Relaxed structures: AlBP2

A uniaxial stress strained AlBP2 along [0001]. Positive strain is tensile. Indices refer to the conventional cell of the ordered crystal (R3m). On the cubic axes of the simpler crystal in which B and Al aren't told apart, [0001] is of the type <111>. The atoms and the rest of the lattice relaxed, so that the only stress is the imposed one.

AlBP2 (R3m), relaxed in optB88-vdW (SIESTA):
{"group": "R3m", "cell": {"a": 3.577, "c": 18.034}, "sites": [["Al", "3a", 0, 0, 0.9989], ["B", "3a", 0, 0, 0.498], ["P", "3a", 0, 0, 0.387], ["P", "3a", 0, 0, 0.8661]]}

AlBP2 (R3m), -0.8% uniaxial strain along [0001], relaxed in PBEsol (Quantum ESPRESSO):
{"group": "R3m", "cell": {"a": 3.51, "c": 17.702}, "sites": [["Al", "3a", 0, 0, 0.0018], ["B", "3a", 0, 0, 0.5015], ["P", "3a", 0, 0, 0.1346], ["P", "3a", 0, 0, 0.6121]]}

AlBP2 (R3m), +0.8% uniaxial strain along [0001], relaxed in PBEsol (Quantum ESPRESSO):
{"group": "R3m", "cell": {"a": 3.498, "c": 17.988}, "sites": [["Al", "3a", 0, 0, 0.002], ["B", "3a", 0, 0, 0.5019], ["P", "3a", 0, 0, 0.1345], ["P", "3a", 0, 0, 0.6116]]}

AlBP2 (R3m), +1.6% uniaxial strain along [0001], relaxed in PBEsol (Quantum ESPRESSO):
{"group": "R3m", "cell": {"a": 3.492, "c": 18.13}, "sites": [["Al", "3a", 0, 0, 0.002], ["B", "3a", 0, 0, 0.5021], ["P", "3a", 0, 0, 0.1345], ["P", "3a", 0, 0, 0.6114]]}

AlBP2 (R3m), +1.6% uniaxial strain along [0001], relaxed in optB88-vdW (SIESTA):
{"group": "R3m", "cell": {"a": 3.566, "c": 18.321}, "sites": [["Al", "3a", 0, 0, 0.9987], ["B", "3a", 0, 0, 0.4977], ["P", "3a", 0, 0, 0.3875], ["P", "3a", 0, 0, 0.8662]]}

AlBP2 (R3m), +1.6% uniaxial strain along [0001], other dimensions held, relaxed in PBEsol (Quantum ESPRESSO):
{"group": "R3m", "cell": {"a": 3.504, "c": 18.13}, "sites": [["Al", "3a", 0, 0, 0.0019], ["B", "3a", 0, 0, 0.5021], ["P", "3a", 0, 0, 0.1345], ["P", "3a", 0, 0, 0.6115]]}
